Relaxed structures: AgGaS2

In AgGaS2, a fraction x of the Ga atoms was replaced by In. Every composition used one cell of 12 atoms with 3 of these sites, and the atoms and the lattice relaxed.

AgGaS2 (C2/m), relaxed in r2SCAN (our DFT code):
{"group": "C2/m", "cell": {"a": 6.211, "b": 3.586, "c": 7.611, "beta": 105.8}, "sites": [["Ag", "2a", 0, 0, 0], ["Ga", "2d", 0, 0.5, 0.5], ["S", "4i", 0.1071, 0, 0.3214]]}

AgGaS2 (started in C2/m), relaxed in PBEsol (our DFT code) (doubtful: it relaxed to a cell whose proportions differ from the given one's by over 8%):
{"group": "R-3m", "cell": {"a": 3.566, "c": 21.765}, "sites": [["Ag", "3a", 0, 0, 0], ["Ga", "3b", 0, 0, 0.5], ["S", "6c", 0, 0, 0.1067]]}

AgGaS2 (C2/m), relaxed in WC (SIESTA):
{"group": "C2/m", "cell": {"a": 6.186, "b": 3.57, "c": 7.595, "beta": 105.7}, "sites": [["Ag", "2a", 0, 0, 0], ["Ga", "2d", 0, 0.5, 0.5], ["S", "4i", 0.107, 0, 0.3203]]}

Ag3InGa2S6 (C2/m), relaxed in PBEsol (our DFT code) (doubtful: it relaxed to a cell whose proportions differ from the given one's by over 8%):
{"group": "C2/m", "cell": {"a": 6.335, "b": 10.962, "c": 7.592, "beta": 105.97}, "sites": [["Ag", "2a", 0, 0, 0], ["Ag", "4g", 0, 0.3095, 0], ["Ga", "4h", 0, 0.168, 0.5], ["In", "2d", 0, 0.5, 0.5], ["S", "4i", 0.0888, 0, 0.3186], ["S", "8j", 0.1144, 0.3237, 0.3172]]}

Ag3In2GaS6 (C2/m), relaxed in PBEsol (our DFT code) (doubtful: it relaxed to a cell whose proportions differ from the given one's by over 8%):
{"group": "C2/m", "cell": {"a": 6.481, "b": 11.256, "c": 7.666, "beta": 106.64}, "sites": [["Ag", "2b", 0, 0.5, 0], ["Ag", "4g", 0, 0.1402, 0], ["Ga", "2c", 0, 0, 0.5], ["In", "4h", 0, 0.3341, 0.5], ["S", "4i", 0.1199, 0.5, 0.3145], ["S", "8j", 0.0952, 0.1571, 0.3157]]}

AgInS2 (C2/m), relaxed in r2SCAN (our DFT code):
{"group": "C2/m", "cell": {"a": 6.67, "b": 3.852, "c": 7.808, "beta": 106.64}, "sites": [["Ag", "2a", 0, 0, 0], ["In", "2d", 0, 0.5, 0.5], ["S", "4i", 0.1042, 0, 0.3138]]}

AgInS2 (C2/m), relaxed in WC (SIESTA):
{"group": "C2/m", "cell": {"a": 6.638, "b": 3.833, "c": 7.775, "beta": 106.59}, "sites": [["Ag", "2a", 0, 0, 0], ["In", "2d", 0, 0.5, 0.5], ["S", "4i", 0.1041, 0, 0.3128]]}
